Relaxed structures from a DFT study of Sn on Ga's site in Ga2O3 (R-3c)

They can include metastable forms and reference structures, such as a clean host or a free molecule. Learned potentials proposed many of the starting structures, and made any amorphous part.

A periodic cell (Ga31O48Sn, charge +1), relaxed in r2SCAN:
80
Lattice="-4.9855 -8.6352 0 -9.971 0 0 -4.9855 -2.8784 -8.9624" pbc="T T T"
Ga -14.954 -8.637 -8.669
Ga -9.985 -8.593 -8.704
Ga -7.505 -4.356 -8.704
Ga -12.417 -4.325 -8.703
O -8.962 -10.002 -7.859
O -9.213 -7.057 -7.852
O -11.473 -5.762 -7.853
O -14.147 -4.506 -7.858
O -9.219 -4.451 -7.852
O -6.798 -2.763 -7.859
O -13.984 -10.076 -7.844
O -16.685 -8.753 -7.843
O -11.704 -8.778 -7.839
O -14.192 -7.076 -7.843
O -6.482 -5.752 -7.842
O -11.718 -2.741 -7.839
Ga -12.449 -7.193 -7.022
Ga -7.485 -7.187 -7.021
Ga -9.97 -2.892 -7.021
Sn -4.984 -2.88 -7.001
Ga -17.382 -10.033 -6.417
Ga -12.53 -10.039 -6.416
Ga -14.949 -5.836 -6.414
Ga -9.969 -5.759 -6.429
O -15.682 -10.206 -5.596
O -10.769 -10.2 -5.577
O -13.234 -8.485 -5.595
O -8.239 -8.509 -5.603
O -15.948 -7.222 -5.595
O -10.951 -7.198 -5.606
O -13.213 -5.884 -5.603
O -8.23 -5.889 -5.607
O -10.725 -4.19 -5.607
O -5.725 -4.234 -5.579
O -8.452 -2.885 -5.603
O -13.414 -2.845 -5.577
Ga -14.955 -8.638 -4.752
Ga -9.969 -8.619 -4.767
Ga -12.447 -4.328 -4.767
Ga -7.49 -4.328 -4.767
Ga -12.461 -7.194 -4.182
Ga -7.479 -7.197 -4.182
Ga -9.966 -2.882 -4.182
Ga -4.984 -2.879 -4.1
O -11.483 -8.634 -3.361
O -6.495 -8.635 -3.356
O -14.197 -7.325 -3.355
O -9.212 -7.323 -3.363
O -11.704 -5.628 -3.362
O -6.72 -5.629 -3.361
O -8.989 -4.32 -3.363
O -3.996 -4.324 -3.363
O -11.702 -3.007 -3.361
O -6.728 -3.009 -3.361
O -9.214 -1.31 -3.355
O -4.226 -1.301 -3.362
Ga -9.968 -5.758 -2.542
Ga -4.984 -5.765 -2.542
Ga -7.481 -1.434 -2.542
Ga -2.483 -1.438 -2.542
Ga -9.966 -8.632 -1.95
Ga -12.458 -4.325 -1.95
Ga -7.482 -4.319 -1.95
Ga -14.955 -8.637 -1.947
O -13.221 -8.76 -1.105
O -8.232 -8.771 -1.13
O -10.715 -7.069 -1.125
O -5.745 -7.077 -1.105
O -13.445 -5.756 -1.128
O -8.463 -5.75 -1.123
O -10.727 -4.46 -1.125
O -5.741 -4.444 -1.135
O -8.229 -2.751 -1.129
O -3.251 -2.758 -1.136
O -10.941 -1.442 -1.105
O -5.958 -1.442 -1.134
Ga -12.441 -7.182 -0.32
Ga -7.5 -7.188 -0.319
Ga -9.965 -2.906 -0.319
Ga -4.983 -2.88 -0.303

A periodic cell (Ga31O48Sn, charge -1), relaxed in r2SCAN:
80
Lattice="-4.9855 -8.6352 0 -9.971 0 0 -4.9855 -2.8784 -8.9624" pbc="T T T"
Ga -14.956 -8.635 -8.686
Ga -9.983 -8.563 -8.698
Ga -7.534 -4.366 -8.698
Ga -12.394 -4.343 -8.697
O -9.191 -7.018 -7.864
O -11.454 -5.803 -7.864
O -9.267 -4.451 -7.864
O -14.057 -10.033 -7.823
O -8.804 -9.743 -7.845
O -11.705 -8.776 -7.847
O -16.617 -8.712 -7.826
O -14.194 -7.155 -7.826
O -6.488 -5.75 -7.846
O -14.01 -4.774 -7.846
O -7.105 -2.754 -7.845
O -11.718 -2.744 -7.847
Sn -4.983 -2.878 -7.37
Ga -12.469 -7.204 -7.023
Ga -7.47 -7.198 -7.022
Ga -9.974 -2.871 -7.024
Ga -12.506 -10.07 -6.41
Ga -17.421 -10.037 -6.409
Ga -14.938 -5.797 -6.408
Ga -9.971 -5.757 -6.446
O -15.71 -10.2 -5.575
O -10.782 -10.169 -5.569
O -13.224 -8.509 -5.575
O -8.218 -8.478 -5.569
O -15.933 -7.199 -5.575
O -10.946 -7.197 -5.614
O -13.203 -5.915 -5.569
O -8.236 -5.881 -5.613
O -5.746 -4.255 -5.568
O -10.732 -4.193 -5.613
O -8.491 -2.879 -5.57
O -13.382 -2.844 -5.564
Ga -14.957 -8.635 -4.755
Ga -9.976 -8.633 -4.79
Ga -12.46 -4.313 -4.79
Ga -7.478 -4.323 -4.79
Ga -4.986 -2.879 -4.283
Ga -12.463 -7.193 -4.184
Ga -7.482 -7.197 -4.183
Ga -9.967 -2.883 -4.185
O -9.226 -7.317 -3.376
O -11.694 -5.621 -3.377
O -8.992 -4.333 -3.375
O -4.002 -4.302 -3.386
O -6.71 -3.018 -3.386
O -4.244 -1.314 -3.386
O -11.502 -8.628 -3.347
O -6.494 -8.63 -3.344
O -14.198 -7.332 -3.344
O -6.722 -5.646 -3.348
O -11.689 -2.999 -3.347
O -9.224 -1.309 -3.345
Ga -4.968 -5.747 -2.559
Ga -7.48 -1.46 -2.558
Ga -2.51 -1.43 -2.559
Ga -9.97 -5.758 -2.545
Ga -9.991 -8.632 -1.98
Ga -12.451 -4.302 -1.982
Ga -7.469 -4.336 -1.98
Ga -14.957 -8.636 -1.917
O -8.265 -8.77 -1.188
O -13.43 -5.728 -1.187
O -8.216 -2.775 -1.186
O -13.217 -8.758 -1.089
O -10.734 -7.062 -1.14
O -5.748 -7.067 -1.09
O -8.457 -5.766 -1.141
O -10.719 -4.444 -1.141
O -5.734 -4.442 -1.142
O -3.255 -2.749 -1.141
O -10.949 -1.446 -1.092
O -5.963 -1.446 -1.141
Ga -7.53 -7.215 -0.294
Ga -12.452 -7.142 -0.293
Ga -9.931 -2.914 -0.295
Ga -4.985 -2.878 -0.312

A periodic cell (Ga75O114Sn, charge +1), relaxed in r2SCAN:
190
Lattice="7.4783 10.0743 4.4812 12.4638 -1.4392 -4.4812 -4.9855 11.5135 -4.4812" pbc="T T T"
O 8.283 8.452 -7.859
O 5.671 10.19 -7.859
O 8.482 11.582 -7.859
Sn 7.478 10.074 -7.002
Ga 7.479 7.116 -6.417
Ga 4.916 11.553 -6.417
Ga 10.04 11.554 -6.417
O 9.213 4.451 -5.604
O 6.489 5.731 -5.596
O 11.48 5.765 -5.603
O 4.233 7.065 -5.604
O 9.213 7.074 -5.603
O 6.736 8.724 -5.577
O 1.745 8.763 -5.604
O 11.707 8.768 -5.604
O 4.013 10.072 -5.603
O 9.018 10.108 -5.576
O 1.741 11.384 -5.604
O 6.68 11.391 -5.576
O 11.734 11.389 -5.596
O 4.211 13.103 -5.596
O 9.209 13.077 -5.604
O 6.495 14.39 -5.603
O 11.481 14.388 -5.604
O 9.21 15.694 -5.604
Ga 7.481 4.303 -4.766
Ga 12.464 4.334 -4.78
Ga 0.014 8.627 -4.78
Ga 4.968 8.626 -4.76
Ga 9.988 8.625 -4.76
Ga 2.479 12.958 -4.766
Ga 7.479 12.973 -4.76
Ga 12.475 12.962 -4.766
Ga 9.957 17.262 -4.78
Ga 12.445 1.484 -4.221
Ga 4.982 5.751 -4.181
Ga 9.968 5.753 -4.186
Ga -2.445 10.068 -4.221
Ga 2.491 10.079 -4.186
Ga 12.471 10.075 -4.181
Ga 4.982 14.398 -4.181
Ga 9.976 14.392 -4.186
Ga 12.434 18.671 -4.221
Ga 7.478 10.075 -4.085
O 8.449 0.001 -3.361
O 10.725 1.298 -3.354
O 8.235 3.004 -3.358
O 13.218 3.016 -3.366
O 5.967 4.316 -3.357
O 10.95 4.317 -3.366
O 3.249 5.63 -3.36
O 8.234 5.626 -3.361
O 13.218 5.631 -3.361
O 0.76 7.327 -3.361
O 5.742 7.326 -3.362
O 10.724 7.324 -3.36
O -1.504 8.633 -3.367
O 3.473 8.639 -3.36
O 8.463 8.63 -3.356
O 13.443 8.634 -3.361
O 0.756 9.947 -3.366
O 5.735 9.945 -3.356
O 10.727 9.945 -3.361
O 3.248 11.645 -3.361
O 13.221 11.645 -3.357
O -1.746 11.652 -3.354
O 8.237 11.65 -3.356
O 0.977 12.955 -3.358
O 5.966 12.953 -3.362
O 10.953 12.953 -3.362
O -1.731 14.271 -3.361
O 3.247 14.263 -3.357
O 8.238 14.261 -3.36
O 13.224 14.265 -3.358
O 5.743 15.96 -3.36
O 10.728 15.96 -3.366
O 15.717 15.952 -3.361
O 8.457 17.267 -3.361
O 13.456 17.274 -3.355
O 10.722 18.574 -3.366
Ga 4.984 2.882 -2.534
Ga 9.971 2.888 -2.535
Ga 14.952 2.89 -2.54
Ga -2.48 7.194 -2.541
Ga 2.493 7.197 -2.533
Ga 7.477 7.185 -2.527
Ga 12.463 7.196 -2.533
Ga 0.009 11.509 -2.535
Ga 4.977 11.521 -2.527
Ga 9.982 11.518 -2.527
Ga 14.954 11.511 -2.534
Ga 2.496 15.831 -2.534
Ga 7.479 15.831 -2.533
Ga 12.456 15.826 -2.535
Ga 9.963 20.139 -2.54
Ga 4.992 0.002 -1.953
Ga 12.459 4.32 -1.95
Ga 0.004 8.639 -1.95
Ga 17.445 12.957 -1.952
Ga -0.002 17.264 -1.952
Ga 2.495 4.325 -1.949
Ga 7.477 4.317 -1.942
Ga 4.983 8.633 -1.934
Ga 9.974 8.635 -1.934
Ga 14.95 8.633 -1.949
Ga 2.492 12.954 -1.942
Ga 7.477 12.956 -1.934
Ga 12.465 12.952 -1.942
Ga 4.99 17.265 -1.949
Ga 9.972 17.265 -1.95
O 4.239 1.569 -1.119
O 1.509 2.884 -1.127
O 6.495 2.882 -1.117
O -0.758 4.197 -1.127
O 4.228 4.188 -1.118
O 9.216 4.192 -1.121
O 1.735 5.89 -1.121
O 6.722 5.887 -1.119
O 11.706 5.885 -1.123
O 16.686 5.88 -1.127
O 4.004 7.197 -1.119
O 8.989 7.196 -1.118
O 13.973 7.193 -1.121
O 1.737 8.507 -1.123
O 6.724 8.506 -1.122
O 11.708 8.504 -1.119
O 16.69 8.5 -1.127
O 4.23 10.205 -1.118
O 9.213 10.205 -1.122
O 14.201 10.202 -1.118
O 1.515 11.511 -1.12
O 6.498 11.512 -1.121
O 11.483 11.513 -1.119
O 16.464 11.522 -1.119
O 4.23 12.823 -1.119
O 9.216 12.821 -1.118
O 14.199 12.819 -1.117
O 1.741 14.522 -1.117
O 6.723 14.522 -1.119
O 11.704 14.52 -1.121
O 4.006 15.832 -1.118
O 8.992 15.83 -1.122
O 1.732 17.132 -1.12
O 6.726 17.14 -1.121
O 4.235 18.839 -1.127
O 6.507 20.146 -1.127
Ga 2.512 1.456 -0.319
Ga 4.984 5.758 -0.297
Ga 9.972 5.758 -0.294
Ga 2.494 10.073 -0.294
Ga 7.478 10.075 -0.294
Ga 12.464 10.072 -0.297
Ga 17.425 10.082 -0.319
Ga 4.987 14.393 -0.297
Ga 9.97 14.392 -0.294
Ga 2.497 18.684 -0.318
Ga 4.993 2.888 0.296
Ga 2.49 7.198 0.295
Ga 7.479 7.193 0.297
Ga 12.463 7.193 0.295
Ga 4.983 11.515 0.298
Ga 9.973 11.515 0.297
Ga 14.945 11.516 0.296
Ga 2.497 15.82 0.296
Ga 7.482 15.833 0.295
O 5.744 4.452 1.121
O 3.473 5.76 1.119
O 8.46 5.757 1.123
O 5.743 7.07 1.123
O 10.729 7.065 1.118
O 3.246 8.765 1.118
O 8.232 8.766 1.123
O 13.217 8.764 1.12
O 5.968 10.076 1.123
O 10.949 10.075 1.123
O 3.249 11.383 1.123
O 8.235 11.382 1.123
O 13.215 11.385 1.121
O 5.743 13.08 1.123
O 10.726 13.084 1.123
O 3.476 14.387 1.121
O 8.46 14.394 1.118
O 5.744 15.701 1.12
Ga 4.983 8.636 1.932
Ga 9.972 8.633 1.932
Ga 7.481 12.955 1.932
Ga 7.478 10.074 2.524
O 6.505 8.635 3.375
O 9.212 9.951 3.375
O 6.718 11.637 3.375

A periodic cell (Ga31O48Sn, charge +1), relaxed in HSE06:
80
Lattice="-4.9855 -8.6352 0 -9.971 0 0 -4.9855 -2.8784 -8.9624" pbc="T T T"
Ga -14.954 -8.636 -8.667
Ga -9.986 -8.597 -8.698
Ga -7.501 -4.353 -8.699
Ga -12.419 -4.323 -8.699
O -8.97 -10.015 -7.86
O -11.475 -5.761 -7.851
O -14.153 -4.492 -7.859
O -9.217 -4.45 -7.85
O -6.782 -2.763 -7.86
O -13.983 -10.076 -7.842
O -16.686 -8.755 -7.841
O -11.706 -8.776 -7.838
O -14.193 -7.074 -7.841
O -9.213 -7.059 -7.85
O -6.484 -5.754 -7.841
O -11.715 -2.74 -7.839
Ga -12.448 -7.193 -7.024
Ga -7.486 -7.188 -7.024
Ga -9.972 -2.893 -7.024
Sn -4.983 -2.88 -7.004
Ga -17.381 -10.033 -6.417
Ga -12.531 -10.041 -6.416
Ga -14.95 -5.837 -6.416
Ga -9.969 -5.758 -6.427
O -15.685 -10.205 -5.595
O -10.765 -10.202 -5.584
O -13.233 -8.489 -5.594
O -8.238 -8.511 -5.603
O -15.946 -7.22 -5.594
O -10.95 -7.198 -5.606
O -13.215 -5.884 -5.603
O -8.231 -5.89 -5.607
O -10.726 -4.191 -5.607
O -5.725 -4.229 -5.586
O -8.453 -2.884 -5.603
O -13.418 -2.848 -5.584
Ga -14.955 -8.637 -4.753
Ga -9.968 -8.619 -4.77
Ga -12.448 -4.328 -4.77
Ga -7.491 -4.327 -4.771
Ga -12.46 -7.195 -4.183
Ga -7.478 -7.197 -4.183
Ga -9.967 -2.881 -4.182
Ga -4.983 -2.878 -4.088
O -11.482 -8.636 -3.363
O -6.495 -8.635 -3.357
O -14.195 -7.325 -3.356
O -9.212 -7.323 -3.364
O -11.705 -5.627 -3.363
O -6.72 -5.628 -3.363
O -8.989 -4.319 -3.364
O -3.998 -4.322 -3.362
O -11.704 -3.006 -3.362
O -6.724 -3.01 -3.361
O -9.214 -1.31 -3.356
O -4.227 -1.303 -3.36
Ga -9.969 -5.758 -2.543
Ga -4.984 -5.766 -2.545
Ga -7.483 -1.436 -2.545
Ga -2.483 -1.436 -2.545
Ga -14.954 -8.637 -1.944
Ga -9.968 -8.632 -1.946
Ga -12.457 -4.323 -1.946
Ga -7.481 -4.321 -1.946
O -13.22 -8.762 -1.109
O -8.234 -8.771 -1.13
O -10.721 -7.069 -1.124
O -5.744 -7.076 -1.109
O -13.444 -5.755 -1.128
O -8.461 -5.755 -1.123
O -10.726 -4.456 -1.124
O -5.739 -4.446 -1.131
O -8.23 -2.753 -1.129
O -3.252 -2.755 -1.131
O -10.943 -1.441 -1.108
O -5.96 -1.443 -1.131
Ga -12.448 -7.186 -0.319
Ga -7.493 -7.193 -0.319
Ga -9.965 -2.898 -0.318
Ga -4.984 -2.88 -0.298

A periodic cell (Ga31O48Sn, net moment 1 μB), relaxed in HSE06:
80
Lattice="-4.9855 -8.6352 0 -9.971 0 0 -4.9855 -2.8784 -8.9624" pbc="T T T"
Ga -14.956 -8.635 -8.677
Ga -9.988 -8.591 -8.708
Ga -7.508 -4.354 -8.707
Ga -12.417 -4.326 -8.708
O -13.993 -10.072 -7.851
O -8.955 -9.989 -7.872
O -9.213 -7.054 -7.86
O -11.475 -5.765 -7.862
O -6.49 -5.754 -7.851
O -14.142 -4.52 -7.87
O -9.224 -4.448 -7.859
O -6.817 -2.759 -7.868
O -11.708 -8.772 -7.848
O -16.681 -8.75 -7.85
O -14.196 -7.081 -7.849
O -11.716 -2.742 -7.848
Ga -12.453 -7.192 -7.031
Ga -7.487 -7.189 -7.031
Ga -9.973 -2.889 -7.031
Sn -4.988 -2.879 -7.033
Ga -17.387 -10.033 -6.423
Ga -12.529 -10.043 -6.423
Ga -14.952 -5.831 -6.422
Ga -9.971 -5.757 -6.437
O -15.687 -10.202 -5.602
O -10.768 -10.195 -5.585
O -13.236 -8.49 -5.602
O -8.24 -8.507 -5.609
O -15.946 -7.219 -5.6
O -10.95 -7.195 -5.613
O -13.215 -5.885 -5.608
O -8.234 -5.888 -5.615
O -10.729 -4.191 -5.615
O -5.73 -4.234 -5.586
O -8.458 -2.883 -5.606
O -13.412 -2.845 -5.581
Ga -14.956 -8.636 -4.761
Ga -9.971 -8.62 -4.779
Ga -12.451 -4.326 -4.778
Ga -7.49 -4.325 -4.779
Ga -12.463 -7.193 -4.192
Ga -7.482 -7.197 -4.192
Ga -9.968 -2.881 -4.192
Ga -4.985 -2.878 -4.12
O -11.488 -8.632 -3.368
O -6.499 -8.634 -3.365
O -14.198 -7.323 -3.363
O -9.214 -7.32 -3.371
O -11.705 -5.627 -3.371
O -6.724 -5.632 -3.366
O -8.994 -4.321 -3.374
O -3.999 -4.321 -3.371
O -11.7 -3.003 -3.365
O -6.726 -3.009 -3.369
O -9.218 -1.31 -3.363
O -4.229 -1.302 -3.368
Ga -9.971 -5.757 -2.551
Ga -4.985 -5.761 -2.554
Ga -7.483 -1.437 -2.554
Ga -2.488 -1.436 -2.553
Ga -14.956 -8.636 -1.951
Ga -9.971 -8.632 -1.959
Ga -12.459 -4.32 -1.959
Ga -7.481 -4.321 -1.959
O -13.221 -8.76 -1.115
O -8.238 -8.769 -1.144
O -10.721 -7.068 -1.135
O -5.747 -7.075 -1.115
O -8.462 -5.752 -1.133
O -13.443 -5.75 -1.143
O -10.728 -4.455 -1.135
O -5.741 -4.442 -1.143
O -8.23 -2.755 -1.145
O -3.254 -2.756 -1.142
O -10.944 -1.44 -1.113
O -5.958 -1.441 -1.14
Ga -12.447 -7.178 -0.327
Ga -7.501 -7.192 -0.326
Ga -9.963 -2.902 -0.327
Ga -4.985 -2.879 -0.309

A periodic cell (Ga31O48Sn, charge -1), relaxed in HSE06:
80
Lattice="-4.9855 -8.6352 0 -9.971 0 0 -4.9855 -2.8784 -8.9624" pbc="T T T"
Ga -14.956 -8.634 -8.681
Ga -9.988 -8.566 -8.696
Ga -7.529 -4.366 -8.695
Ga -12.397 -4.337 -8.695
O -8.794 -9.733 -7.857
O -9.195 -7.018 -7.863
O -11.453 -5.798 -7.864
O -14.005 -4.787 -7.858
O -9.265 -4.452 -7.863
O -7.117 -2.748 -7.857
O -14.063 -10.033 -7.824
O -11.707 -8.771 -7.845
O -16.615 -8.707 -7.824
O -14.19 -7.161 -7.825
O -6.49 -5.753 -7.846
O -11.713 -2.743 -7.846
Sn -4.985 -2.877 -7.375
Ga -12.466 -7.205 -7.028
Ga -7.47 -7.193 -7.028
Ga -9.975 -2.871 -7.028
Ga -12.507 -10.074 -6.412
Ga -17.427 -10.038 -6.412
Ga -14.937 -5.795 -6.413
Ga -9.971 -5.757 -6.445
O -15.714 -10.199 -5.579
O -10.788 -10.166 -5.555
O -13.224 -8.511 -5.578
O -8.22 -8.476 -5.571
O -15.931 -7.199 -5.578
O -10.945 -7.197 -5.612
O -13.201 -5.915 -5.572
O -8.237 -5.882 -5.612
O -5.745 -4.262 -5.554
O -10.732 -4.195 -5.613
O -8.492 -2.882 -5.57
O -13.377 -2.844 -5.55
Ga -14.956 -8.636 -4.761
Ga -9.977 -8.634 -4.789
Ga -12.458 -4.313 -4.789
Ga -7.477 -4.326 -4.789
Ga -4.985 -2.878 -4.276
Ga -12.464 -7.192 -4.185
Ga -7.481 -7.198 -4.185
Ga -9.968 -2.88 -4.185
O -9.227 -7.315 -3.377
O -11.693 -5.621 -3.377
O -8.993 -4.333 -3.378
O -3.998 -4.304 -3.384
O -6.712 -3.019 -3.383
O -4.244 -1.31 -3.383
O -11.502 -8.623 -3.34
O -6.492 -8.63 -3.349
O -14.198 -7.332 -3.349
O -6.724 -5.648 -3.34
O -11.686 -2.999 -3.339
O -9.222 -1.306 -3.348
Ga -4.965 -5.749 -2.561
Ga -7.481 -1.461 -2.561
Ga -2.51 -1.426 -2.561
Ga -9.97 -5.756 -2.544
Ga -9.992 -8.632 -1.976
Ga -12.449 -4.302 -1.976
Ga -7.471 -4.339 -1.976
Ga -14.957 -8.636 -1.916
O -8.267 -8.772 -1.19
O -13.432 -5.725 -1.189
O -8.213 -2.776 -1.19
O -13.219 -8.759 -1.093
O -10.738 -7.063 -1.139
O -5.748 -7.07 -1.094
O -8.457 -5.771 -1.14
O -10.716 -4.441 -1.14
O -5.733 -4.445 -1.14
O -3.255 -2.746 -1.138
O -10.947 -1.445 -1.094
O -5.966 -1.448 -1.137
Ga -7.527 -7.218 -0.295
Ga -12.457 -7.143 -0.296
Ga -9.929 -2.911 -0.296
Ga -4.985 -2.879 -0.312

A periodic cell (Ga31O48Sn, charge +1), relaxed in DD-RSH-CAM:
80
Lattice="-4.9855 -8.6352 0 -9.971 0 0 -4.9855 -2.8784 -8.9624" pbc="T T T"
Ga -14.954 -8.636 -8.671
Ga -9.985 -8.598 -8.702
Ga -7.501 -4.352 -8.702
Ga -12.42 -4.323 -8.702
O -8.972 -10.02 -7.862
O -11.474 -5.761 -7.851
O -14.156 -4.488 -7.86
O -6.777 -2.763 -7.861
O -13.981 -10.076 -7.842
O -16.686 -8.756 -7.841
O -11.706 -8.775 -7.839
O -14.194 -7.073 -7.841
O -9.214 -7.059 -7.849
O -6.484 -5.755 -7.841
O -9.217 -4.45 -7.85
O -11.714 -2.74 -7.839
Ga -12.448 -7.192 -7.02
Ga -7.486 -7.188 -7.02
Ga -9.971 -2.893 -7.019
Sn -4.983 -2.88 -6.997
Ga -17.381 -10.034 -6.421
Ga -12.531 -10.04 -6.421
Ga -14.95 -5.837 -6.42
Ga -9.969 -5.759 -6.431
O -15.686 -10.205 -5.595
O -10.762 -10.202 -5.588
O -13.232 -8.49 -5.594
O -8.237 -8.511 -5.603
O -15.945 -7.219 -5.594
O -10.951 -7.198 -5.606
O -13.216 -5.886 -5.603
O -8.231 -5.89 -5.607
O -10.726 -4.191 -5.606
O -5.727 -4.227 -5.59
O -13.419 -2.851 -5.588
O -8.454 -2.883 -5.602
Ga -9.967 -8.619 -4.766
Ga -12.447 -4.329 -4.766
Ga -7.492 -4.327 -4.766
Ga -14.954 -8.637 -4.75
Ga -12.461 -7.195 -4.186
Ga -7.477 -7.197 -4.186
Ga -9.968 -2.881 -4.186
Ga -4.983 -2.878 -4.091
O -11.481 -8.637 -3.364
O -6.495 -8.635 -3.358
O -14.196 -7.325 -3.357
O -9.211 -7.324 -3.364
O -11.706 -5.626 -3.363
O -6.719 -5.626 -3.363
O -8.988 -4.319 -3.364
O -3.998 -4.32 -3.361
O -11.705 -3.006 -3.363
O -6.723 -3.01 -3.36
O -9.214 -1.309 -3.357
O -4.228 -1.303 -3.36
Ga -9.969 -5.758 -2.539
Ga -4.983 -5.765 -2.541
Ga -7.483 -1.436 -2.541
Ga -2.483 -1.436 -2.54
Ga -14.954 -8.637 -1.948
Ga -9.968 -8.632 -1.949
Ga -12.458 -4.323 -1.949
Ga -7.481 -4.321 -1.949
O -13.22 -8.763 -1.109
O -8.234 -8.771 -1.129
O -10.721 -7.068 -1.124
O -5.743 -7.075 -1.109
O -13.444 -5.755 -1.128
O -8.461 -5.755 -1.123
O -10.725 -4.456 -1.124
O -5.739 -4.447 -1.13
O -8.23 -2.753 -1.129
O -3.251 -2.755 -1.13
O -10.944 -1.441 -1.109
O -5.961 -1.443 -1.129
Ga -12.448 -7.186 -0.315
Ga -7.493 -7.192 -0.315
Ga -9.966 -2.898 -0.315
Ga -4.983 -2.88 -0.293

A periodic cell (Ga31O48Sn, charge -1), relaxed in DD-RSH-CAM:
80
Lattice="-4.9855 -8.6352 0 -9.971 0 0 -4.9855 -2.8784 -8.9624" pbc="T T T"
Ga -14.956 -8.635 -8.676
Ga -9.981 -8.564 -8.701
Ga -7.534 -4.362 -8.701
Ga -12.397 -4.344 -8.7
O -8.788 -9.74 -7.874
O -9.196 -7.017 -7.86
O -11.452 -5.798 -7.861
O -14.013 -4.789 -7.874
O -9.264 -4.452 -7.859
O -7.114 -2.738 -7.874
O -14.067 -10.036 -7.825
O -11.701 -8.772 -7.845
O -16.614 -8.7 -7.825
O -14.186 -7.163 -7.826
O -6.491 -5.748 -7.845
O -11.717 -2.746 -7.846
Sn -4.985 -2.877 -7.35
Ga -12.464 -7.208 -7.026
Ga -7.468 -7.19 -7.026
Ga -9.98 -2.872 -7.027
Ga -12.512 -10.074 -6.418
Ga -17.424 -10.034 -6.417
Ga -14.933 -5.799 -6.418
Ga -9.971 -5.757 -6.446
O -15.713 -10.198 -5.579
O -13.226 -8.513 -5.579
O -8.224 -8.477 -5.575
O -15.93 -7.198 -5.578
O -10.945 -7.198 -5.611
O -13.198 -5.914 -5.575
O -8.236 -5.881 -5.612
O -10.733 -4.196 -5.613
O -8.492 -2.885 -5.574
O -10.795 -10.161 -5.543
O -5.746 -4.273 -5.542
O -13.369 -2.839 -5.537
Ga -14.956 -8.635 -4.758
Ga -9.979 -8.631 -4.78
Ga -12.456 -4.314 -4.78
Ga -7.478 -4.327 -4.78
Ga -4.985 -2.879 -4.276
Ga -12.465 -7.191 -4.191
Ga -7.482 -7.199 -4.192
Ga -9.966 -2.88 -4.192
O -6.494 -8.632 -3.352
O -14.199 -7.327 -3.351
O -9.227 -7.314 -3.377
O -11.692 -5.62 -3.378
O -8.993 -4.334 -3.379
O -3.996 -4.303 -3.383
O -6.712 -3.02 -3.382
O -9.22 -1.307 -3.352
O -4.246 -1.308 -3.382
O -11.505 -8.622 -3.335
O -6.724 -5.652 -3.335
O -11.682 -2.996 -3.333
Ga -4.962 -5.746 -2.557
Ga -7.482 -1.465 -2.557
Ga -2.513 -1.424 -2.556
Ga -9.971 -5.757 -2.54
Ga -9.995 -8.632 -1.98
Ga -12.447 -4.299 -1.981
Ga -7.469 -4.341 -1.981
Ga -14.957 -8.636 -1.927
O -8.271 -8.772 -1.196
O -13.43 -5.722 -1.195
O -8.212 -2.782 -1.197
O -13.224 -8.762 -1.091
O -10.739 -7.062 -1.139
O -5.744 -7.075 -1.092
O -8.459 -5.77 -1.139
O -10.714 -4.443 -1.139
O -5.732 -4.447 -1.135
O -3.256 -2.745 -1.134
O -10.947 -1.439 -1.092
O -5.968 -1.449 -1.133
Ga -7.53 -7.217 -0.299
Ga -12.456 -7.142 -0.298
Ga -9.927 -2.913 -0.299
Ga -4.985 -2.879 -0.303

A periodic cell (Ga31O48Sn, net moment 1 μB), relaxed in DD-RSH-CAM:
80
Lattice="-4.9855 -8.6352 0 -9.971 0 0 -4.9855 -2.8784 -8.9624" pbc="T T T"
Ga -14.956 -8.635 -8.678
Ga -9.985 -8.592 -8.708
Ga -7.507 -4.351 -8.708
Ga -12.418 -4.326 -8.709
O -13.991 -10.072 -7.851
O -8.957 -9.997 -7.872
O -9.214 -7.052 -7.86
O -11.473 -5.765 -7.862
O -6.489 -5.755 -7.852
O -14.147 -4.514 -7.871
O -9.224 -4.45 -7.859
O -6.81 -2.756 -7.869
O -16.682 -8.752 -7.849
O -11.708 -8.772 -7.849
O -14.197 -7.078 -7.849
O -11.716 -2.74 -7.848
Ga -12.453 -7.192 -7.029
Ga -7.487 -7.19 -7.029
Ga -9.972 -2.89 -7.029
Sn -4.988 -2.88 -7.029
Ga -17.387 -10.033 -6.425
Ga -12.528 -10.043 -6.425
Ga -14.952 -5.83 -6.425
Ga -9.971 -5.757 -6.439
O -15.688 -10.204 -5.602
O -10.764 -10.198 -5.59
O -13.235 -8.49 -5.601
O -8.239 -8.506 -5.608
O -15.947 -7.217 -5.6
O -10.952 -7.195 -5.613
O -13.215 -5.888 -5.608
O -8.233 -5.89 -5.614
O -10.728 -4.189 -5.615
O -5.73 -4.229 -5.591
O -8.46 -2.881 -5.606
O -13.416 -2.847 -5.586
Ga -14.957 -8.636 -4.761
Ga -9.971 -8.62 -4.777
Ga -12.451 -4.326 -4.777
Ga -7.491 -4.325 -4.778
Ga -12.463 -7.193 -4.194
Ga -7.48 -7.197 -4.194
Ga -9.968 -2.88 -4.194
Ga -4.985 -2.877 -4.121
O -11.487 -8.632 -3.368
O -6.497 -8.635 -3.365
O -14.199 -7.325 -3.364
O -9.214 -7.322 -3.371
O -11.706 -5.625 -3.371
O -6.725 -5.63 -3.367
O -8.992 -4.321 -3.374
O -3.998 -4.319 -3.371
O -11.701 -3.005 -3.366
O -6.725 -3.011 -3.369
O -9.218 -1.307 -3.363
O -4.231 -1.301 -3.368
Ga -4.984 -5.761 -2.553
Ga -7.483 -1.438 -2.553
Ga -2.488 -1.436 -2.552
Ga -9.97 -5.757 -2.549
Ga -14.957 -8.635 -1.953
Ga -9.972 -8.631 -1.961
Ga -12.459 -4.318 -1.96
Ga -7.481 -4.321 -1.96
O -13.22 -8.762 -1.116
O -8.238 -8.771 -1.145
O -10.722 -7.066 -1.135
O -5.747 -7.073 -1.115
O -8.463 -5.753 -1.133
O -13.444 -5.749 -1.143
O -10.726 -4.456 -1.135
O -5.74 -4.446 -1.14
O -8.23 -2.754 -1.145
O -3.253 -2.753 -1.139
O -10.946 -1.44 -1.114
O -5.96 -1.44 -1.138
Ga -12.448 -7.179 -0.325
Ga -7.501 -7.193 -0.324
Ga -9.963 -2.901 -0.324
Ga -4.986 -2.879 -0.307
